Relaxed structures: ZrMoN

Hydrostatic pressure was applied to ZrMoN. The atoms and the lattice relaxed at each pressure.

ZrMoN (P4/nmm), relaxed in optB88-vdW (VASP):
{"group": "P4/nmm", "origin": 2, "cell": {"a": 3.226, "c": 7.819}, "sites": [["Mo", "2c", 0.25, 0.25, 0.4161], ["N", "2c", 0.25, 0.25, 0.1356], ["Zr", "2c", 0.25, 0.25, 0.8449]]}

ZrMoN (P4/nmm), at 4 GPa, relaxed in r2SCAN (our DFT code):
{"group": "P4/nmm", "origin": 2, "cell": {"a": 3.201, "c": 7.764}, "sites": [["Mo", "2c", 0.25, 0.25, 0.4158], ["N", "2c", 0.25, 0.25, 0.1346], ["Zr", "2c", 0.25, 0.25, 0.8434]]}

ZrMoN (P4/nmm), at 4 GPa, relaxed in PBEsol (our DFT code):
{"group": "P4/nmm", "origin": 2, "cell": {"a": 3.184, "c": 7.686}, "sites": [["Mo", "2c", 0.25, 0.25, 0.4154], ["N", "2c", 0.25, 0.25, 0.1362], ["Zr", "2c", 0.25, 0.25, 0.8456]]}

ZrMoN (P4/nmm), at 4 GPa, relaxed in optB88-vdW (VASP):
{"group": "P4/nmm", "origin": 2, "cell": {"a": 3.21, "c": 7.778}, "sites": [["Mo", "2c", 0.25, 0.25, 0.4159], ["N", "2c", 0.25, 0.25, 0.1353], ["Zr", "2c", 0.25, 0.25, 0.8446]]}

ZrMoN (P4/nmm), at 4 GPa, relaxed in HSE06 (our DFT code):
{"group": "P4/nmm", "origin": 2, "cell": {"a": 3.179, "c": 7.756}, "sites": [["Mo", "2c", 0.25, 0.25, 0.4159], ["N", "2c", 0.25, 0.25, 0.1338], ["Zr", "2c", 0.25, 0.25, 0.8427]]}

ZrMoN (P4/nmm), at 8 GPa, relaxed in r2SCAN (our DFT code):
{"group": "P4/nmm", "origin": 2, "cell": {"a": 3.185, "c": 7.727}, "sites": [["Mo", "2c", 0.25, 0.25, 0.4156], ["N", "2c", 0.25, 0.25, 0.1343], ["Zr", "2c", 0.25, 0.25, 0.8432]]}

ZrMoN (P4/nmm), at 8 GPa, relaxed in PBEsol (our DFT code):
{"group": "P4/nmm", "origin": 2, "cell": {"a": 3.169, "c": 7.65}, "sites": [["Mo", "2c", 0.25, 0.25, 0.4153], ["N", "2c", 0.25, 0.25, 0.1359], ["Zr", "2c", 0.25, 0.25, 0.8453]]}

ZrMoN (P4/nmm), at 8 GPa, relaxed in optB88-vdW (VASP):
{"group": "P4/nmm", "origin": 2, "cell": {"a": 3.194, "c": 7.739}, "sites": [["Mo", "2c", 0.25, 0.25, 0.4157], ["N", "2c", 0.25, 0.25, 0.135], ["Zr", "2c", 0.25, 0.25, 0.8444]]}

ZrMoN (P4/nmm), at 8 GPa, relaxed in HSE06 (our DFT code):
{"group": "P4/nmm", "origin": 2, "cell": {"a": 3.164, "c": 7.72}, "sites": [["Mo", "2c", 0.25, 0.25, 0.4156], ["N", "2c", 0.25, 0.25, 0.1335], ["Zr", "2c", 0.25, 0.25, 0.8426]]}

ZrMoN (P4/nmm), at 12 GPa, relaxed in r2SCAN (our DFT code):
{"group": "P4/nmm", "origin": 2, "cell": {"a": 3.171, "c": 7.693}, "sites": [["Mo", "2c", 0.25, 0.25, 0.4154], ["N", "2c", 0.25, 0.25, 0.134], ["Zr", "2c", 0.25, 0.25, 0.8429]]}

ZrMoN (P4/nmm), at 12 GPa, relaxed in PBEsol (our DFT code):
{"group": "P4/nmm", "origin": 2, "cell": {"a": 3.155, "c": 7.617}, "sites": [["Mo", "2c", 0.25, 0.25, 0.4152], ["N", "2c", 0.25, 0.25, 0.1356], ["Zr", "2c", 0.25, 0.25, 0.845]]}

ZrMoN (P4/nmm), at 12 GPa, relaxed in optB88-vdW (VASP):
{"group": "P4/nmm", "origin": 2, "cell": {"a": 3.179, "c": 7.703}, "sites": [["Mo", "2c", 0.25, 0.25, 0.4155], ["N", "2c", 0.25, 0.25, 0.1347], ["Zr", "2c", 0.25, 0.25, 0.8441]]}

ZrMoN (P4/nmm), at 12 GPa, relaxed in HSE06 (our DFT code):
{"group": "P4/nmm", "origin": 2, "cell": {"a": 3.151, "c": 7.685}, "sites": [["Mo", "2c", 0.25, 0.25, 0.4155], ["N", "2c", 0.25, 0.25, 0.1333], ["Zr", "2c", 0.25, 0.25, 0.8424]]}

ZrMoN (P4/nmm), at 16 GPa, relaxed in r2SCAN (our DFT code):
{"group": "P4/nmm", "origin": 2, "cell": {"a": 3.157, "c": 7.661}, "sites": [["Mo", "2c", 0.25, 0.25, 0.4152], ["N", "2c", 0.25, 0.25, 0.1337], ["Zr", "2c", 0.25, 0.25, 0.8427]]}

ZrMoN (P4/nmm), at 16 GPa, relaxed in PBEsol (our DFT code):
{"group": "P4/nmm", "origin": 2, "cell": {"a": 3.142, "c": 7.585}, "sites": [["Mo", "2c", 0.25, 0.25, 0.4151], ["N", "2c", 0.25, 0.25, 0.1353], ["Zr", "2c", 0.25, 0.25, 0.8448]]}

ZrMoN (P4/nmm), at 16 GPa, relaxed in optB88-vdW (VASP):
{"group": "P4/nmm", "origin": 2, "cell": {"a": 3.165, "c": 7.669}, "sites": [["Mo", "2c", 0.25, 0.25, 0.4154], ["N", "2c", 0.25, 0.25, 0.1345], ["Zr", "2c", 0.25, 0.25, 0.8439]]}

ZrMoN (P4/nmm), at 16 GPa, relaxed in HSE06 (our DFT code):
{"group": "P4/nmm", "origin": 2, "cell": {"a": 3.138, "c": 7.653}, "sites": [["Mo", "2c", 0.25, 0.25, 0.4153], ["N", "2c", 0.25, 0.25, 0.133], ["Zr", "2c", 0.25, 0.25, 0.8423]]}
